Relaxed structures: YBaCuFeO5

Biaxial strain was applied to YBaCuFeO5 in the (001) plane. Positive strain is tensile. Indices refer to the conventional cell of the ordered crystal (P4mm). The atoms and the rest of the lattice relaxed, so that the only stress is the imposed one.

YBaCuFeO5 (P4mm), spin-polarized, relaxed in PBE (Quantum ESPRESSO) (doubtful):
{"group": "P4mm", "cell": {"a": 3.894, "c": 7.815}, "sites": [["Ba", "1b", 0.5, 0.5, 0.9929], ["Cu", "1a", 0, 0, 0.2598], ["Fe", "1a", 0, 0, 0.6996], ["O", "1a", 0, 0, 0.936], ["O", "2c", 0, 0.5, 0.2779], ["O", "2c", 0, 0.5, 0.642], ["Y", "1b", 0.5, 0.5, 0.46]]}

YBaCuFeO5 (P4mm), -0.5% biaxial strain in the (001) plane, spin-polarized, relaxed in PBE (Quantum ESPRESSO) (doubtful):
{"group": "P4mm", "cell": {"a": 3.875, "c": 7.867}, "sites": [["Ba", "1b", 0.5, 0.5, 0.995], ["Cu", "1a", 0, 0, 0.2608], ["Fe", "1a", 0, 0, 0.6996], ["O", "1a", 0, 0, 0.9346], ["O", "2c", 0, 0.5, 0.2782], ["O", "2c", 0, 0.5, 0.6406], ["Y", "1b", 0.5, 0.5, 0.4603]]}

YBaCuFeO5 (P4mm), -1% biaxial strain in the (001) plane, spin-polarized, relaxed in PBE (Quantum ESPRESSO) (doubtful):
{"group": "P4mm", "cell": {"a": 3.856, "c": 7.92}, "sites": [["Ba", "1b", 0.5, 0.5, 0.9972], ["Cu", "1a", 0, 0, 0.2617], ["Fe", "1a", 0, 0, 0.6996], ["O", "1a", 0, 0, 0.9332], ["O", "2c", 0, 0.5, 0.2785], ["O", "2c", 0, 0.5, 0.6393], ["Y", "1b", 0.5, 0.5, 0.4605]]}

YBaCuFeO5 (P4mm), -1.5% biaxial strain in the (001) plane, spin-polarized, relaxed in PBE (Quantum ESPRESSO) (doubtful):
{"group": "P4mm", "cell": {"a": 3.836, "c": 7.974}, "sites": [["Ba", "1b", 0.5, 0.5, 0.9994], ["Cu", "1a", 0, 0, 0.2626], ["Fe", "1a", 0, 0, 0.6997], ["O", "1a", 0, 0, 0.9319], ["O", "2c", 0, 0.5, 0.2788], ["O", "2c", 0, 0.5, 0.638], ["Y", "1b", 0.5, 0.5, 0.4608]]}

YBaCuFeO5 (P4mm), -1.5% biaxial strain in the (001) plane, other dimensions held, spin-polarized, relaxed in PBE (Quantum ESPRESSO) (doubtful):
{"group": "P4mm", "cell": {"a": 3.836, "c": 7.815}, "sites": [["Ba", "1b", 0.5, 0.5, 0.9935], ["Cu", "1a", 0, 0, 0.2585], ["Fe", "1a", 0, 0, 0.7001], ["O", "1a", 0, 0, 0.9367], ["O", "2c", 0, 0.5, 0.2776], ["O", "2c", 0, 0.5, 0.6421], ["Y", "1b", 0.5, 0.5, 0.4595]]}
